Relaxed structures: HfTiP

In HfTiP, every Ti atom was replaced by Nb or Mo. Each began in the structure of HfTiP, and the atoms and the lattice relaxed within its symmetry.

HfTiP (P-62m), relaxed in BEEF-vdW (VASP):
{"group": "P-62m", "cell": {"a": 6.781, "c": 3.625}, "sites": [["Hf", "3f", 0, 0.4093, 0], ["P", "1a", 0, 0, 0], ["P", "2d", "1/3", "2/3", 0.5], ["Ti", "3g", 0, 0.7522, 0.5]]}

HfTiP (P-62m), relaxed in LDA (VASP):
{"group": "P-62m", "cell": {"a": 6.675, "c": 3.571}, "sites": [["Hf", "3f", 0, 0.41, 0], ["P", "1a", 0, 0, 0], ["P", "2d", "1/3", "2/3", 0.5], ["Ti", "3g", 0, 0.7517, 0.5]]}

HfTiP (P-62m), relaxed in revTPSS (VASP):
{"group": "P-62m", "cell": {"a": 6.734, "c": 3.597}, "sites": [["Hf", "3f", 0, 0.4096, 0], ["P", "1a", 0, 0, 0], ["P", "2d", "1/3", "2/3", 0.5], ["Ti", "3g", 0, 0.7518, 0.5]]}

HfTiP (P-62m), relaxed in HSE06 (our DFT code):
{"group": "P-62m", "cell": {"a": 6.749, "c": 3.623}, "sites": [["Hf", "3f", 0, 0.4087, 0], ["P", "1a", 0, 0, 0], ["P", "2d", "1/3", "2/3", 0.5], ["Ti", "3g", 0, 0.7544, 0.5]]}

HfTiP (P-62m), relaxed in HSE12 (our DFT code):
{"group": "P-62m", "cell": {"a": 6.738, "c": 3.622}, "sites": [["Hf", "3f", 0, 0.4087, 0], ["P", "1a", 0, 0, 0], ["P", "2d", "1/3", "2/3", 0.5], ["Ti", "3g", 0, 0.7549, 0.5]]}

HfTiP (P-62m), relaxed in WC (SIESTA):
{"group": "P-62m", "cell": {"a": 6.742, "c": 3.605}, "sites": [["Hf", "3f", 0, 0.4098, 0], ["P", "1a", 0, 0, 0], ["P", "2d", "1/3", "2/3", 0.5], ["Ti", "3g", 0, 0.7521, 0.5]]}

HfNbP (P-62m), relaxed in PBEsol (our DFT code):
{"group": "P-62m", "cell": {"a": 6.977, "c": 3.486}, "sites": [["Hf", "3f", 0, 0.4071, 0], ["Nb", "3g", 0, 0.7456, 0.5], ["P", "1a", 0, 0, 0], ["P", "2d", "1/3", "2/3", 0.5]]}

HfNbP (P-62m), relaxed in BEEF-vdW (VASP):
{"group": "P-62m", "cell": {"a": 7.041, "c": 3.513}, "sites": [["Hf", "3f", 0, 0.4066, 0], ["Nb", "3g", 0, 0.7459, 0.5], ["P", "1a", 0, 0, 0], ["P", "2d", "1/3", "2/3", 0.5]]}

HfNbP (P-62m), relaxed in LDA (VASP):
{"group": "P-62m", "cell": {"a": 6.953, "c": 3.466}, "sites": [["Hf", "3f", 0, 0.4071, 0], ["Nb", "3g", 0, 0.7445, 0.5], ["P", "1a", 0, 0, 0], ["P", "2d", "1/3", "2/3", 0.5]]}

HfNbP (P-62m), relaxed in revTPSS (VASP):
{"group": "P-62m", "cell": {"a": 7.008, "c": 3.487}, "sites": [["Hf", "3f", 0, 0.4061, 0], ["Nb", "3g", 0, 0.7451, 0.5], ["P", "1a", 0, 0, 0], ["P", "2d", "1/3", "2/3", 0.5]]}

HfNbP (P-62m), relaxed in HSE06 (our DFT code):
{"group": "P-62m", "cell": {"a": 7.01, "c": 3.506}, "sites": [["Hf", "3f", 0, 0.4059, 0], ["Nb", "3g", 0, 0.7465, 0.5], ["P", "1a", 0, 0, 0], ["P", "2d", "1/3", "2/3", 0.5]]}

HfNbP (P-62m), relaxed in HSE12 (our DFT code):
{"group": "P-62m", "cell": {"a": 7.004, "c": 3.502}, "sites": [["Hf", "3f", 0, 0.4055, 0], ["Nb", "3g", 0, 0.7466, 0.5], ["P", "1a", 0, 0, 0], ["P", "2d", "1/3", "2/3", 0.5]]}

HfMoP (P-62m), relaxed in r2SCAN (our DFT code):
{"group": "P-62m", "cell": {"a": 6.902, "c": 3.405}, "sites": [["Hf", "3f", 0, 0.4028, 0], ["Mo", "3g", 0, 0.7471, 0.5], ["P", "1a", 0, 0, 0], ["P", "2d", "1/3", "2/3", 0.5]]}

HfMoP (P-62m), relaxed in BEEF-vdW (VASP):
{"group": "P-62m", "cell": {"a": 6.923, "c": 3.41}, "sites": [["Hf", "3f", 0, 0.4031, 0], ["Mo", "3g", 0, 0.7472, 0.5], ["P", "1a", 0, 0, 0], ["P", "2d", "1/3", "2/3", 0.5]]}

HfMoP (P-62m), relaxed in LDA (VASP):
{"group": "P-62m", "cell": {"a": 6.823, "c": 3.361}, "sites": [["Hf", "3f", 0, 0.4036, 0], ["Mo", "3g", 0, 0.7467, 0.5], ["P", "1a", 0, 0, 0], ["P", "2d", "1/3", "2/3", 0.5]]}

HfMoP (P-62m), relaxed in revTPSS (VASP):
{"group": "P-62m", "cell": {"a": 6.876, "c": 3.381}, "sites": [["Hf", "3f", 0, 0.4028, 0], ["Mo", "3g", 0, 0.7469, 0.5], ["P", "1a", 0, 0, 0], ["P", "2d", "1/3", "2/3", 0.5]]}

HfMoP (P-62m), relaxed in HSE06 (our DFT code):
{"group": "P-62m", "cell": {"a": 6.884, "c": 3.396}, "sites": [["Hf", "3f", 0, 0.4016, 0], ["Mo", "3g", 0, 0.747, 0.5], ["P", "1a", 0, 0, 0], ["P", "2d", "1/3", "2/3", 0.5]]}

HfMoP (P-62m), relaxed in HSE12 (our DFT code):
{"group": "P-62m", "cell": {"a": 6.878, "c": 3.392}, "sites": [["Hf", "3f", 0, 0.4009, 0], ["Mo", "3g", 0, 0.7468, 0.5], ["P", "1a", 0, 0, 0], ["P", "2d", "1/3", "2/3", 0.5]]}

HfMoP (P-62m), relaxed in WC (SIESTA):
{"group": "P-62m", "cell": {"a": 6.878, "c": 3.392}, "sites": [["Hf", "3f", 0, 0.4036, 0], ["Mo", "3g", 0, 0.7467, 0.5], ["P", "1a", 0, 0, 0], ["P", "2d", "1/3", "2/3", 0.5]]}

HfMoP (P-62m), held on the lattice of HfTiP, relaxed in r2SCAN (our DFT code):
{"group": "P-62m", "cell": {"a": 6.774, "c": 3.622}, "sites": [["Hf", "3f", 0, 0.4065, 0], ["Mo", "3g", 0, 0.7483, 0.5], ["P", "1a", 0, 0, 0], ["P", "2d", "1/3", "2/3", 0.5]]}

HfMoP (P-62m), held on the lattice of HfTiP, relaxed in PBEsol (our DFT code):
{"group": "P-62m", "cell": {"a": 6.721, "c": 3.595}, "sites": [["Hf", "3f", 0, 0.408, 0], ["Mo", "3g", 0, 0.7486, 0.5], ["P", "1a", 0, 0, 0], ["P", "2d", "1/3", "2/3", 0.5]]}

HfMoP (P-62m), held on the lattice of HfTiP, relaxed in BEEF-vdW (VASP):
{"group": "P-62m", "cell": {"a": 6.781, "c": 3.625}, "sites": [["Hf", "3f", 0, 0.4071, 0], ["Mo", "3g", 0, 0.7484, 0.5], ["P", "1a", 0, 0, 0], ["P", "2d", "1/3", "2/3", 0.5]]}

HfMoP (P-62m), held on the lattice of HfTiP, relaxed in LDA (VASP):
{"group": "P-62m", "cell": {"a": 6.675, "c": 3.571}, "sites": [["Hf", "3f", 0, 0.4082, 0], ["Mo", "3g", 0, 0.7483, 0.5], ["P", "1a", 0, 0, 0], ["P", "2d", "1/3", "2/3", 0.5]]}

HfMoP (P-62m), held on the lattice of HfTiP, relaxed in revTPSS (VASP):
{"group": "P-62m", "cell": {"a": 6.734, "c": 3.596}, "sites": [["Hf", "3f", 0, 0.407, 0], ["Mo", "3g", 0, 0.7484, 0.5], ["P", "1a", 0, 0, 0], ["P", "2d", "1/3", "2/3", 0.5]]}

HfMoP (P-62m), held on the lattice of HfTiP, relaxed in HSE06 (our DFT code):
{"group": "P-62m", "cell": {"a": 6.748, "c": 3.625}, "sites": [["Hf", "3f", 0, 0.4053, 0], ["Mo", "3g", 0, 0.7481, 0.5], ["P", "1a", 0, 0, 0], ["P", "2d", "1/3", "2/3", 0.5]]}

HfMoP (P-62m), held on the lattice of HfTiP, relaxed in HSE12 (our DFT code):
{"group": "P-62m", "cell": {"a": 6.738, "c": 3.622}, "sites": [["Hf", "3f", 0, 0.4045, 0], ["Mo", "3g", 0, 0.7478, 0.5], ["P", "1a", 0, 0, 0], ["P", "2d", "1/3", "2/3", 0.5]]}
